Relaxed structures: W4S7Se

In W4S7Se, one S atom in 21 (site 7 of 7) was replaced by Cl, As or Bi. All runs used one cell of 36 atoms, in which the atoms and the lattice relaxed.

W4S7Se (P3m1), relaxed in r2SCAN+D3(BJ) (VASP):
{"group": "P3m1", "cell": {"a": 3.184, "c": 24.962}, "sites": [["S", "1a", 0, 0, 0.4413], ["S", "1a", 0, 0, 0.812], ["S", "1a", 0, 0, 0.9366], ["S", "1c", "2/3", "1/3", 0.0598], ["S", "1c", "2/3", "1/3", 0.1845], ["S", "1c", "2/3", "1/3", 0.5642], ["S", "1c", "2/3", "1/3", 0.6888], ["Se", "1a", 0, 0, 0.3106], ["W", "1a", 0, 0, 0.1221], ["W", "1a", 0, 0, 0.6265], ["W", "1c", "2/3", "1/3", 0.3794], ["W", "1c", "2/3", "1/3", 0.8743]]}

Cl substituting for S (site 7 of 7) in W4S7Se (P3m1), 1 in 21, relaxed in r2SCAN+D3(BJ) (VASP):
{"group": "P31m", "cell": {"a": 5.515, "c": 24.98}, "sites": [["Cl", "1a", 0, 0, 0.0571], ["S", "1a", 0, 0, 0.1815], ["S", "1a", 0, 0, 0.5642], ["S", "1a", 0, 0, 0.6888], ["S", "2b", "1/3", "2/3", 0.0588], ["S", "2b", "1/3", "2/3", 0.1867], ["S", "2b", "1/3", "2/3", 0.5642], ["S", "2b", "1/3", "2/3", 0.6888], ["S", "3c", 0, 0.3333, 0.9365], ["S", "3c", 0, 0.3335, 0.8118], ["S", "3c", 0, 0.3335, 0.4415], ["Se", "3c", 0, 0.333, 0.3108], ["W", "1a", 0, 0, 0.3797], ["W", "1a", 0, 0, 0.8741], ["W", "2b", "1/3", "2/3", 0.3796], ["W", "2b", "1/3", "2/3", 0.8742], ["W", "3c", 0, 0.3334, 0.6265], ["W", "3c", 0, 0.3515, 0.1229]]}

Cl substituting for S (site 7 of 7) in W4S7Se (P3m1), 1 in 21, relaxed in rev-vdW-DF2 (VASP):
{"group": "P31m", "cell": {"a": 5.515, "c": 24.995}, "sites": [["Cl", "1a", 0, 0, 0.9431], ["S", "1a", 0, 0, 0.3105], ["S", "1a", 0, 0, 0.4363], ["S", "1a", 0, 0, 0.8176], ["S", "2b", "1/3", "2/3", 0.3105], ["S", "2b", "1/3", "2/3", 0.4363], ["S", "2b", "1/3", "2/3", 0.8127], ["S", "2b", "1/3", "2/3", 0.9421], ["S", "3c", 0, 0.3333, 0.0629], ["S", "3c", 0, 0.3336, 0.1888], ["S", "3c", 0, 0.3336, 0.5578], ["Se", "3c", 0, 0.3329, 0.69], ["W", "1a", 0, 0, 0.1259], ["W", "1a", 0, 0, 0.6202], ["W", "2b", "1/3", "2/3", 0.1259], ["W", "2b", "1/3", "2/3", 0.6204], ["W", "3c", 0, 0.3334, 0.3734], ["W", "3c", 0, 0.3508, 0.8772]]}

As substituting for S (site 7 of 7) in W4S7Se (P3m1), 1 in 21, relaxed in r2SCAN+D3(BJ) (VASP):
{"group": "P31m", "cell": {"a": 5.535, "c": 24.761}, "sites": [["As", "1a", 0, 0, 0.0534], ["S", "1a", 0, 0, 0.1846], ["S", "1a", 0, 0, 0.5636], ["S", "1a", 0, 0, 0.6889], ["S", "2b", "1/3", "2/3", 0.0609], ["S", "2b", "1/3", "2/3", 0.1858], ["S", "2b", "1/3", "2/3", 0.5636], ["S", "2b", "1/3", "2/3", 0.6889], ["S", "3c", 0, 0.3329, 0.9377], ["S", "3c", 0, 0.3334, 0.4409], ["S", "3c", 0, 0.3335, 0.8124], ["Se", "3c", 0, 0.3333, 0.3096], ["W", "1a", 0, 0, 0.3788], ["W", "1a", 0, 0, 0.875], ["W", "2b", "1/3", "2/3", 0.3788], ["W", "2b", "1/3", "2/3", 0.875], ["W", "3c", 0, 0.3333, 0.6262], ["W", "3c", 0, 0.3345, 0.1231]]}

As substituting for S (site 7 of 7) in W4S7Se (P3m1), 1 in 21, relaxed in rev-vdW-DF2 (VASP):
{"group": "P31m", "cell": {"a": 5.537, "c": 24.767}, "sites": [["As", "1a", 0, 0, 0.0523], ["S", "1a", 0, 0, 0.1852], ["S", "1a", 0, 0, 0.563], ["S", "1a", 0, 0, 0.6895], ["S", "2b", "1/3", "2/3", 0.0602], ["S", "2b", "1/3", "2/3", 0.1864], ["S", "2b", "1/3", "2/3", 0.563], ["S", "2b", "1/3", "2/3", 0.6895], ["S", "3c", 0, 0.3328, 0.9384], ["S", "3c", 0, 0.3334, 0.4416], ["S", "3c", 0, 0.3335, 0.8118], ["Se", "3c", 0, 0.3333, 0.3087], ["W", "1a", 0, 0, 0.3789], ["W", "1a", 0, 0, 0.8751], ["W", "2b", "1/3", "2/3", 0.3788], ["W", "2b", "1/3", "2/3", 0.8752], ["W", "3c", 0, 0.3333, 0.6263], ["W", "3c", 0, 0.3347, 0.1231]]}

Bi substituting for S (site 7 of 7) in W4S7Se (P3m1), 1 in 21, relaxed in r2SCAN+D3(BJ) (VASP):
{"group": "P31m", "cell": {"a": 5.523, "c": 25.451}, "sites": [["Bi", "1a", 0, 0, 0.0453], ["S", "1a", 0, 0, 0.1909], ["S", "1a", 0, 0, 0.5629], ["S", "1a", 0, 0, 0.685], ["S", "2b", "1/3", "2/3", 0.0708], ["S", "2b", "1/3", "2/3", 0.1934], ["S", "2b", "1/3", "2/3", 0.5629], ["S", "2b", "1/3", "2/3", 0.685], ["S", "3c", 0, 0.3328, 0.8057], ["S", "3c", 0, 0.3334, 0.4431], ["S", "3c", 0, 0.3349, 0.9279], ["Se", "3c", 0, 0.3331, 0.3151], ["W", "1a", 0, 0, 0.3826], ["W", "1a", 0, 0, 0.8671], ["W", "2b", "1/3", "2/3", 0.3825], ["W", "2b", "1/3", "2/3", 0.8666], ["W", "3c", 0, 0.3333, 0.624], ["W", "3c", 0, 0.3369, 0.132]]}

Bi substituting for S (site 7 of 7) in W4S7Se (P3m1), 1 in 21, relaxed in rev-vdW-DF2 (VASP):
{"group": "P31m", "cell": {"a": 5.523, "c": 25.501}, "sites": [["Bi", "1a", 0, 0, 0.9555], ["S", "1a", 0, 0, 0.3146], ["S", "1a", 0, 0, 0.4378], ["S", "1a", 0, 0, 0.8078], ["S", "2b", "1/3", "2/3", 0.3146], ["S", "2b", "1/3", "2/3", 0.4378], ["S", "2b", "1/3", "2/3", 0.8057], ["S", "2b", "1/3", "2/3", 0.9293], ["S", "3c", 0, 0.665, 0.0721], ["S", "3c", 0, 0.6666, 0.556], ["S", "3c", 0, 0.6672, 0.1954], ["Se", "3c", 0, 0.6669, 0.6853], ["W", "1a", 0, 0, 0.1334], ["W", "1a", 0, 0, 0.617], ["W", "2b", "1/3", "2/3", 0.1339], ["W", "2b", "1/3", "2/3", 0.6171], ["W", "3c", 0, 0.6638, 0.8675], ["W", "3c", 0, 0.6667, 0.3761]]}
